Relaxed structures: USb2

The crystal structure of USb2 was changed from Pnma to P4/nmm or pyrite. The composition was held, and the atoms and the lattice relaxed within each structure's symmetry.

USb2 (Pa-3), spin-polarized, unstable to distortion according to a learned potential, relaxed in r2SCAN (VASP):
{"group": "Pa-3", "cell": {"a": 7.486}, "sites": [["Sb", "8c", 0.1093, 0.6093, 0.8907], ["U", "4a", 0, 0, 0]]}
